Computed properties of Al6N5As (R32)

Al6N5As was modelled from B6N5P (R32; itself made from BN by substitution) by replacing P by As, then replacing B by Al.

Structure relaxed by r2SCAN+rVV10 in our DFT code. Also run on that structure: the hybrid HSE06@PBE (GPAW). Relaxed separately: rVV10 (our DFT code).

Computing times, on virtual CPUs of a shared Intel Xeon (Granite Rapids) server
Method | k-points | One run
r2SCAN+rVV10 (our DFT code) | 6×6×6 | 90 s on 1 CPU
r2SCAN+rVV10 (VASP) | 6×6×6 | not given
rVV10 (our DFT code) | 6×6×6 | 48 s on 1 CPU
r2SCAN (GPAW) | 6×6×6 | not given
HSE06@PBE (GPAW) | 3×3×3 | not given
One run is the wall time to compute the 12-atom cell from scratch, at fixed geometry with those k-points, plus any analysis of its bands, orbitals and charges, which differs between methods.

The cell's proportions changed by 33% as it relaxed. A machine-learned potential finds that this structure, once disturbed, distorts and gains at least 260 meV per atom.

The crystal is trigonal (R32). Its primitive cell in extended XYZ format, in Å:
12
Lattice="-2.8341 4.9088 0 2.8341 4.9088 0 -2.8341 -1.6363 -6.1564" pbc="T T T"
Al 1.879 3.255 0
Al -1.722 3.562 -3.078
Al -0.925 4.909 0
Al -1.722 -0.289 -3.078
Al -0.955 1.654 0
Al -2.223 6.545 -3.078
N 0.971 4.909 0
N 0 3.273 -2.982
N 0.931 1.613 0
N -2.834 4.909 -3.175
N -1.903 3.295 0
As -2.834 1.636 -3.078

At 0 K, rVV10 finds it unstable, with imaginary vibration at the zone centre (down to 147i cm⁻¹).

Property | r2SCAN+rVV10 | HSE06@PBE | rVV10
Band gap (eV) | 1.05 | 1.35 | 0.49
Formation energy (eV/atom) | −0.821 | n/a | −0.755
Volume per atom (Å³) | 14.27 | n/a | 15.36
Harmonic-mean electron mass (m_e) | 0.183 | n/a | 0.153
Harmonic-mean hole mass (m_e) | 0.37 | n/a | 0.30
Highest TO phonon at Γ (cm⁻¹) | n/a | n/a | 993

In r2SCAN+rVV10 the gap is direct; the valence edge is mainly As p and N p; the conduction edge is mainly Al s and N s.